Relaxed structures: MnTeMoO6

Sheets with different numbers of (001) layers were taken from layered MnTeMoO6, stacked as in the bulk. Each sheet stands free in vacuum, and its atoms and in-plane lattice relaxed.

MnTeMoO6 (P21212), spin-polarized, not the ground state, relaxed in r2SCAN+rVV10:
{"group": "P2_12_12", "cell": {"a": 5.092, "b": 5.278, "c": 8.874}, "sites": [["Mn", "2a", 0, 0, 0.0242], ["Mo", "2b", 0, 0.5, 0.687], ["O", "4c", 0.1586, 0.2919, 0.5702], ["O", "4c", 0.216, 0.6747, 0.1135], ["O", "4c", 0.2464, 0.1831, 0.2084], ["Te", "2b", 0, 0.5, 0.2536]]}

MnTeMoO6 (P21212), spin-polarized, not the ground state, relaxed in rVV10:
{"group": "P2_12_12", "cell": {"a": 5.135, "b": 5.376, "c": 8.963}, "sites": [["Mn", "2a", 0, 0, 0.0262], ["Mo", "2b", 0, 0.5, 0.6844], ["O", "4c", 0.1586, 0.2904, 0.568], ["O", "4c", 0.2186, 0.6733, 0.1117], ["O", "4c", 0.2448, 0.177, 0.2095], ["Te", "2b", 0, 0.5, 0.2544]]}

A sheet of MnTeMoO6 (P21212), 1 layer, spin-polarized, not the ground state, relaxed in r2SCAN+rVV10:
18
Lattice="5.2975 0 0 0 5.0601 0 0 0 20.7436" pbc="T T F"
O 4.194 1.727 6.555
O 1.104 3.333 6.555
Mo 0 2.53 7.578
Te 2.649 0 8.123
O 0.966 1.224 8.499
O 4.331 3.836 8.499
O 3.564 1.101 9.366
O 1.733 3.959 9.366
Mn 0 0 10.138
Mn 2.649 2.53 10.605
O 0.915 1.429 11.378
O 4.382 3.631 11.378
O 3.615 1.306 12.244
O 1.683 3.754 12.244
Te 0 2.53 12.621
Mo 2.649 0 13.166
O 1.545 0.803 14.188
O 3.753 4.257 14.188

A sheet of MnTeMoO6 (P21212), 1 layer, spin-polarized, not the ground state, relaxed in rVV10:
18
Lattice="5.3967 0 0 0 5.0884 0 0 0 20.7436" pbc="T T F"
O 4.259 1.731 6.485
O 1.138 3.357 6.485
Mo 0 2.544 7.506
Te 2.698 0 8.094
O 0.949 1.222 8.456
O 4.447 3.866 8.456
O 3.623 1.12 9.377
O 1.774 3.969 9.377
Mn 0 0 10.113
Mn 2.698 2.544 10.631
O 0.924 1.424 11.367
O 4.472 3.664 11.367
O 3.648 1.322 12.287
O 1.749 3.766 12.287
Te 0 2.544 12.649
Mo 2.698 0 13.237
O 1.561 0.813 14.258
O 3.836 4.275 14.258

A sheet of MnTeMoO6 (P21212), 2 layers, spin-polarized, not the ground state, relaxed in r2SCAN+rVV10:
36
Lattice="5.2878 0 0 0 5.0763 0 0 0 29.7058" pbc="T T F"
O 4.185 1.736 6.598
O 1.103 3.341 6.598
Mo 0 2.538 7.621
Te 2.644 0 8.16
O 0.967 1.23 8.541
O 4.321 3.846 8.541
O 3.561 1.102 9.402
O 1.727 3.974 9.402
Mn 0 0 10.184
Mn 2.644 2.538 10.632
O 0.92 1.439 11.414
O 4.368 3.637 11.414
O 3.609 1.29 12.262
O 1.679 3.786 12.262
Te 0 2.538 12.659
Mo 2.644 0 13.193
O 1.545 0.809 14.227
O 3.743 4.267 14.227
O 4.189 1.729 15.479
O 1.099 3.347 15.479
Mo 0 2.538 16.513
Te 2.644 0 17.047
O 0.965 1.248 17.444
O 4.323 3.828 17.444
O 3.564 1.099 18.292
O 1.724 3.977 18.292
Mn 0 0 19.074
Mn 2.644 2.538 19.522
O 0.917 1.436 20.304
O 4.371 3.64 20.304
O 3.611 1.308 21.165
O 1.677 3.768 21.165
Te 0 2.538 21.546
Mo 2.644 0 22.085
O 1.541 0.802 23.108
O 3.747 4.274 23.108

A sheet of MnTeMoO6 (P21212), 2 layers, spin-polarized, not the ground state, relaxed in rVV10:
36
Lattice="5.3862 0 0 0 5.1123 0 0 0 29.7058" pbc="T T F"
O 4.25 1.744 6.483
O 1.136 3.368 6.483
Mo 0 2.556 7.506
Te 2.693 0 8.084
O 0.951 1.231 8.452
O 4.435 3.881 8.452
O 3.62 1.122 9.364
O 1.767 3.991 9.364
Mn 0 0 10.114
Mn 2.693 2.556 10.608
O 0.929 1.436 11.359
O 4.457 3.677 11.359
O 3.643 1.308 12.246
O 1.744 3.804 12.246
Te 0 2.556 12.642
Mo 2.693 0 13.202
O 1.565 0.816 14.242
O 3.821 4.296 14.242
O 4.258 1.74 15.464
O 1.128 3.372 15.464
Mo 0 2.556 16.504
Te 2.693 0 17.064
O 0.949 1.248 17.46
O 4.437 3.864 17.46
O 3.623 1.12 18.346
O 1.764 3.992 18.346
Mn 0 0 19.098
Mn 2.693 2.556 19.592
O 0.926 1.434 20.342
O 4.46 3.678 20.342
O 3.645 1.325 21.254
O 1.742 3.787 21.254
Te 0 2.556 21.622
Mo 2.693 0 22.199
O 1.557 0.812 23.222
O 3.829 4.3 23.222
